Relaxed structures: AlBiS2

In AlBiS2, every S atom was replaced by O, Se or Te. Each began in the structure of AlBiS2, and the atoms and the lattice relaxed within its symmetry.

AlBiS2 (C2/c), relaxed in PBEsol (our DFT code):
{"group": "C2/c", "cell": {"a": 16.435, "b": 3.497, "c": 6.071, "beta": 97.42}, "sites": [["Al", "4c", 0.25, 0.25, 0], ["Bi", "4e", 0, 0.211, 0.25], ["S", "8f", 0.1701, 0.2457, 0.3053]]}

AlBiS2 (C2/c), relaxed in HSE06 (our DFT code):
{"group": "C2/c", "cell": {"a": 16.448, "b": 3.515, "c": 6.093, "beta": 97.03}, "sites": [["Al", "4c", 0.25, 0.25, 0], ["Bi", "4e", 0, 0.2004, 0.25], ["S", "8f", 0.1706, 0.244, 0.3071]]}

AlBiS2 (C2/c), relaxed in optB88-vdW (CP2K):
{"group": "C2/c", "cell": {"a": 16.667, "b": 3.558, "c": 6.177, "beta": 97.27}, "sites": [["Al", "4d", 0.25, 0.25, 0.5], ["Bi", "4e", 0, 0.2089, 0.75], ["S", "8f", 0.1715, 0.2449, 0.8065]]}

AlBiO2 (C2/m), relaxed in r2SCAN (our DFT code):
{"group": "C2/m", "cell": {"a": 5.344, "b": 3.052, "c": 6.921, "beta": 104.77}, "sites": [["Al", "2c", 0, 0, 0.5], ["Bi", "2b", 0, 0.5, 0], ["O", "4i", 0.1201, 0.5, 0.3621]]}

AlBiO2 (C2/m), relaxed in HSE06 (our DFT code):
{"group": "C2/m", "cell": {"a": 5.277, "b": 3.08, "c": 6.9, "beta": 105.03}, "sites": [["Al", "2d", 0, 0.5, 0.5], ["Bi", "2a", 0, 0, 0], ["O", "4i", 0.1206, 0, 0.3613]]}

AlBiSe2 (C2/c), unstable to distortion according to a learned potential, relaxed in PBEsol (our DFT code):
{"group": "C2/c", "cell": {"a": 17.246, "b": 3.653, "c": 6.314, "beta": 97.04}, "sites": [["Al", "4c", 0.25, 0.25, 0], ["Bi", "4e", 0, 0.1984, 0.25], ["Se", "8f", 0.1681, 0.2447, 0.306]]}

AlBiSe2 (C2/c), unstable to distortion according to a learned potential, relaxed in HSE06 (our DFT code):
{"group": "C2/c", "cell": {"a": 17.262, "b": 3.671, "c": 6.35, "beta": 96.9}, "sites": [["Al", "4c", 0.25, 0.25, 0], ["Bi", "4e", 0, 0.1861, 0.25], ["Se", "8f", 0.1688, 0.2426, 0.3067]]}

AlBiTe2 (C2/c), unstable to distortion according to a learned potential, relaxed in PBEsol (our DFT code):
{"group": "C2/c", "cell": {"a": 18.67, "b": 3.824, "c": 6.853, "beta": 98.65}, "sites": [["Al", "4c", 0.25, 0.25, 0], ["Bi", "4e", 0, 0.1256, 0.25], ["Te", "8f", 0.1646, 0.2384, 0.2912]]}

AlBiTe2 (C2/c), unstable to distortion according to a learned potential, relaxed in HSE06 (our DFT code):
{"group": "C2/c", "cell": {"a": 18.56, "b": 3.957, "c": 6.809, "beta": 96.77}, "sites": [["Al", "4c", 0.25, 0.25, 0], ["Bi", "4e", 0, 0.162, 0.25], ["Te", "8f", 0.1661, 0.2402, 0.3064]]}

AlBiTe2 (C2/c), unstable to distortion according to a learned potential, relaxed in optB88-vdW (CP2K):
{"group": "C2/c", "cell": {"a": 18.96, "b": 3.989, "c": 6.955, "beta": 97.2}, "sites": [["Al", "4c", 0.25, 0.25, 0], ["Bi", "4e", 0, 0.1456, 0.25], ["Te", "8f", 0.1666, 0.2389, 0.3034]]}

AlBiSe2 (C2/c), held on the lattice of AlBiS2, relaxed in r2SCAN (our DFT code):
{"group": "C2/c", "cell": {"a": 16.513, "b": 3.518, "c": 6.122, "beta": 97.42}, "sites": [["Al", "4c", 0.25, 0.25, 0], ["Bi", "4e", 0, 0.3105, 0.25], ["Se", "8f", 0.1669, 0.2527, 0.3036]]}

AlBiSe2 (C2/c), held on the lattice of AlBiS2, relaxed in PBEsol (our DFT code):
{"group": "C2/c", "cell": {"a": 16.433, "b": 3.497, "c": 6.072, "beta": 97.38}, "sites": [["Al", "4c", 0.25, 0.25, 0], ["Bi", "4e", 0, 0.3042, 0.25], ["Se", "8f", 0.1663, 0.2519, 0.3036]]}

AlBiSe2 (C2/c), held on the lattice of AlBiS2, relaxed in HSE06 (our DFT code):
{"group": "C2/c", "cell": {"a": 16.444, "b": 3.515, "c": 6.098, "beta": 96.99}, "sites": [["Al", "4d", 0.25, 0.25, 0.5], ["Bi", "4e", 0, 0.314, 0.75], ["Se", "8f", 0.1668, 0.2534, 0.8059]]}
